Relaxed structures: CoCO3

One point defect at a time was put into CoCO3: C vacancy; Co vacancy. The perfect cell has 30 atoms. Its lattice was held, and the atoms relaxed.

A neutral C vacancy in CoCO3 (R-3c), 30-atom cell, spin-polarized, not the ground state, relaxed in PBEsol (VASP):
29
Lattice="2.3106 -1.334 -4.8616 -4.6211 2.668 -4.8616 0 8.004 0" pbc="T T T"
O -1.305 2.662 -8.505
O -1.666 5.547 -8.506
C -2.309 6.672 -8.508
O -1.666 7.787 -8.508
Co -2.423 4.015 -7.372
O -1.005 1.323 -6.076
C -2.3 1.352 -6.077
O -2.973 2.459 -6.078
O -0.672 4.172 -6.077
C -0.022 5.298 -6.077
O -2.955 8.222 -6.077
O -3.293 5.391 -5.999
O -0.657 6.432 -6.047
Co 0.068 2.577 -4.782
Co 2.165 6.672 -4.77
Co -2.288 6.766 -4.783
O -1.686 7.974 -3.666
O 0.853 1.477 -3.646
O -1.664 2.869 -3.649
C -2.314 3.995 -3.646
O 1.016 3.999 -3.648
O -1.664 5.122 -3.646
O 0.817 6.529 -3.626
Co 0.072 5.403 -2.51
Co -2.237 9.213 -2.522
O -0.616 3.846 -1.293
O -0.619 1.596 -1.215
C 0.028 2.717 -1.215
O -1.033 6.649 -1.245

A neutral Co vacancy in CoCO3 (R-3c), 30-atom cell, spin-polarized, not the ground state, relaxed in PBEsol (VASP):
29
Lattice="2.3106 -1.334 -4.8616 -4.6211 2.668 -4.8616 0 8.004 0" pbc="T T T"
O -1.716 7.842 -8.737
O -1.34 2.649 -8.563
O -1.606 5.609 -8.573
C -2.307 6.726 -8.605
Co -2.332 3.997 -7.282
O -0.628 4.224 -6.144
O -3.113 2.423 -6.024
O -3.267 5.382 -5.981
C -0.062 5.388 -5.999
O -2.961 8.156 -6.022
C -2.363 9.335 -5.971
O -1.117 1.419 -5.938
O -0.723 6.464 -5.862
Co -0.02 2.65 -4.874
Co -2.306 6.674 -4.849
Co 2.286 6.675 -4.845
O -1.642 2.984 -3.775
O -1.282 7.888 -3.808
C -2.332 4.028 -3.741
O -1.738 5.215 -3.697
O 0.716 6.827 -3.667
C -0.014 7.933 -3.697
O 0.579 1.076 -3.556
O 1.017 3.958 -3.614
Co 0.011 5.327 -2.411
O -0.656 3.751 -1.194
O -1.05 6.764 -1.157
C 0.036 2.648 -1.077
O -0.575 1.543 -0.95
